Relaxed structures: In5N2P2Sb

One point defect at a time was put into In5N2P2Sb: N vacancy; In vacancy (next to 4 P). The perfect cell has 30 atoms. Its lattice was held, and the atoms relaxed.

In5N2P2Sb (I-4m2), relaxed in r2SCAN:
{"group": "I-4m2", "cell": {"a": 3.957, "c": 29.086}, "sites": [["In", "2b", 0, 0, 0.5], ["In", "4e", 0, 0, 0.1072], ["In", "4e", 0, 0, 0.3181], ["N", "4f", 0, 0.5, 0.1453], ["P", "4f", 0, 0.5, 0.5536], ["Sb", "2d", 0, 0.5, 0.75]]}

A neutral N vacancy in In5N2P2Sb (I-4m2), 30-atom cell, relaxed in r2SCAN:
29
Lattice="3.9566 3.9566 0 3.9566 -7.9132 0 -1.9783 -1.9783 -14.543" pbc="T T T"
In -0.013 -3.885 -14.444
In 0.013 -0.072 -14.444
P 3.968 -5.892 -13.075
P 3.945 -2.021 -13.075
P 0 -1.978 -12.716
In 1.978 -5.935 -11.524
In 5.751 -5.8 -11.277
In 2.162 -2.113 -11.277
N 1.862 -7.782 -10.285
N 2.095 -4.088 -10.285
In 3.991 -7.709 -9.557
In 3.923 -0.204 -9.557
In 3.957 -3.957 -9.087
Sb 0 -1.978 -7.572
Sb 3.906 -6.062 -7.186
Sb 4.007 -1.852 -7.186
In 1.913 -1.995 -5.338
In 2.043 1.995 -5.338
In 1.978 -5.935 -5.17
N 1.978 0 -4.255
N 5.954 -3.981 -4.19
N 1.959 -3.932 -4.19
In 3.957 -3.957 -3.096
In 0.025 -0.027 -3.101
In 3.932 0.027 -3.101
P 4.022 -5.956 -1.566
P 3.891 -1.957 -1.566
P 3.957 1.978 -1.494
In 5.935 -1.978 -0.124

A neutral N vacancy in In5N2P2Sb (I-4m2), 30-atom cell, relaxed in PBEsol:
29
Lattice="3.9172 3.9172 0 3.9172 -7.8343 0 -1.9586 -1.9586 -14.658" pbc="T T T"
In -0.014 -3.864 -14.604
In 0.014 -0.053 -14.604
P 3.933 -5.871 -13.122
P 3.901 -1.964 -13.122
P 0 -1.959 -12.939
In 1.959 -5.876 -11.551
In 5.78 -5.74 -11.398
In 2.054 -2.094 -11.398
N 1.857 -7.729 -10.349
N 2.06 -4.023 -10.349
In 0.133 0.017 -9.788
In 3.785 -0.017 -9.788
In 3.917 -3.917 -9.142
Sb 0 -1.959 -7.455
Sb 3.868 -6.175 -7.321
Sb 3.966 -1.66 -7.321
In 1.942 -1.962 -5.322
In 1.975 1.962 -5.322
In 1.959 -5.876 -5.242
N 1.969 -3.905 -4.218
N 5.865 -3.929 -4.218
N 1.959 0 -4.229
In 3.917 -3.917 -3.087
In 0.007 -0.016 -3.114
In 3.91 0.016 -3.114
P 3.946 -5.894 -1.549
P 3.888 -1.94 -1.549
P 3.917 1.959 -1.533
In 5.876 -1.959 -0.031

A neutral In vacancy (next to 4 P) in In5N2P2Sb (I-4m2), 30-atom cell, relaxed in r2SCAN:
{"group": "F222", "cell": {"a": 5.595, "b": 16.786, "c": 29.086}, "sites": [["In", "8h", 0.25, 0.25, 0.072], ["In", "8h", 0.25, 0.25, 0.648], ["In", "8i", 0.25, 0.0962, 0.75], ["In", "16k", 0.2418, 0.0857, 0.3523], ["In", "16k", 0.2495, 0.0833, 0.9282], ["N", "8g", 0, 0, 0.393], ["N", "16k", 0.0001, 0.1657, 0.8935], ["P", "8g", 0, 0, 0.1988], ["P", "16k", 0.0377, 0.1811, 0.2991], ["Sb", "4a", 0, 0, 0], ["Sb", "8f", 0, 0.1667, 0.5]]}

A neutral In vacancy (next to 4 P) in In5N2P2Sb (I-4m2), 30-atom cell, relaxed in PBEsol:
{"group": "F222", "cell": {"a": 5.54, "b": 16.619, "c": 29.316}, "sites": [["In", "8f", 0, 0.1515, 0], ["In", "8g", 0, 0, 0.1009], ["In", "8g", 0, 0, 0.3225], ["In", "16k", 0.0003, 0.1671, 0.1775], ["In", "16k", 0.0093, 0.163, 0.601], ["N", "8h", 0.25, 0.25, 0.6416], ["N", "16k", 0.2483, 0.0843, 0.1425], ["P", "8h", 0.25, 0.25, 0.0503], ["P", "16k", 0.1992, 0.0634, 0.5469], ["Sb", "4c", 0.25, 0.25, 0.25], ["Sb", "8i", 0.25, 0.084, 0.75]]}
